Computed properties of NaLi3H8O4Cl4 (C2/m)

NaLi3H8O4Cl4 was built from LiH2OCl (Cmcm) by replacing 25% of the Li by Na in an ordered pattern.

Method
We optimised the atoms and lattice with plane-wave PBE in our DFT code, keeping the symmetry. We then ran the hybrid HSE06@PBE (GPAW) on the result. For comparison we relaxed it with the machine-learned potential SevenNet-0 and r2SCAN (our DFT code).

Computing times, on virtual CPUs of a shared Intel Xeon (Granite Rapids) server
Method | k-points | One run
PBE (our DFT code) | 4×4×3 | 36 s on 1 CPU
r2SCAN (our DFT code) | 4×4×3 | 27 s on 1 CPU
HSE06@PBE (GPAW) | 2×2×2 | not given
SevenNet-0 | n/a | under 1 s on 1 CPU
One run is the wall time to compute the 20-atom cell from scratch, at fixed geometry with those k-points, plus any analysis of its bands, orbitals and charges, which differs between methods.

Properties
Property | Method and value
Band gap (eV) | PBE gives 5.17, HSE06@PBE gives 6.51, r2SCAN gives 5.98
Formation energy (eV/atom) | PBE gives −1.363, SevenNet-0 gives −1.408, r2SCAN gives −1.469
Volume per atom (Å³) | PBE gives 12.39, SevenNet-0 gives 12.28, r2SCAN gives 11.84
Bulk modulus (GPa) | PBE gives 24, SevenNet-0 gives 24
Harmonic-mean electron mass (m_e) | PBE gives 0.467, r2SCAN gives 0.464
Shear modulus (GPa) | PBE gives 12, SevenNet-0 gives 11

In PBE the gap is direct; the valence edge is mainly Cl p.

Stability
At 0 K, PBE finds no imaginary vibration at the zone centre.

Structure
data_NaLi3H8O4Cl4
_symmetry_space_group_name_H-M 'C2/m'
_symmetry_Int_Tables_number 12
_cell_length_a 8.19
_cell_length_b 7.846
_cell_length_c 7.715
_cell_angle_alpha 90
_cell_angle_beta 91.37
_cell_angle_gamma 90
loop_
_atom_site_label
_atom_site_fract_x
_atom_site_fract_y
_atom_site_fract_z
H1 0.3379 0.4023 0.0614
H2 0.1956 0.0977 0.5696
Na1 0 0.5 0
Li1 0 0.5 0.5
Li2 0.1545 0 0.2578
O1 0.2425 0 0.5068
O2 0.2072 0 0.0052
Cl1 0.466 0.2484 0.2607

Na has 4 Cl at 2.82 and 2 O at 2.40 Å.